Computed properties of Sr3MgHf2Zr2Sb8 (C2/m)

Sr3MgHf2Zr2Sb8 was derived from Ca2HfZrSb4 (P2/m) by replacing Ca by Mg, then replacing 75% of the Mg by Sr in an ordered pattern.

The geometry is from r2SCAN (VASP, 450 eV cutoff) under symmetry constraints. Single-point runs followed with the hybrid HSE06 (VASP). Values from PBEsol (VASP) follow a separate relaxation.

Computing times, on virtual CPUs of a shared AMD EPYC server
Method | k-points | One run
r2SCAN (VASP) | 4×4×4 | 3.2 min on 16 CPUs
PBEsol (VASP) | 4×4×4 | 2.5 min on 8 CPUs
HSE06 (VASP) | 4×4×4 | 35 min on 16 CPUs
One run is the wall time to compute the 16-atom cell from scratch, at fixed geometry with those k-points, plus any analysis of its bands, orbitals and charges, which differs between methods. HSE06 (VASP) takes its exact exchange from every second k-point along each axis.

In a related crystal, the density of states within 0.4 eV of E_F still moved on a denser k-mesh. HSE06 tends to make a metal's bands too wide and its moments too large, so a GGA is often nearer to measurement. The density of states is a broadened average over interpolated bands, and can be 20% or more from the value at the Fermi level itself.

{"space_group": "C2/m (No. 12)", "abc_angstrom": [14.721, 8.497, 8.956], "angles": [90, 123.19, 90], "sites": [["Sr", "4e", 0.25, 0.25, 0], ["Sr", "2b", 0, 0.5, 0], ["Mg", "2a", 0, 0, 0], ["Zr", "4f", 0.25, 0.25, 0.5], ["Sb", "8j", 0.0116, 0.243, 0.2811], ["Sb", "4i", 0.2375, 0, 0.7156], ["Sb", "4i", 0.2567, 0, 0.2801], ["Hf", "2c", 0, 0, 0.5], ["Hf", "2d", 0, 0.5, 0.5]]}

At 0 K, the machine-learned potential PET-OMat-S finds no imaginary vibration in a supercell of 64 atoms. Its r2SCAN energy of mixing from Mg2HfZrSb4 and Sr2HfZrSb4 in the P2/m structure is +24 meV/atom.

Property | r2SCAN | HSE06 | PBEsol
Formation energy (eV/atom) | −0.821 | n/a | −0.671
Volume per atom (Å³) | 29.30 | n/a | 28.13
Density of states within 0.4 eV of E_F (states/eV per atom) | 0.22 | 0.16 | 0.30

It has no band gap in r2SCAN, and the states at the Fermi level are mainly Zr d, Sb p and Hf d. It has none in HSE06 either.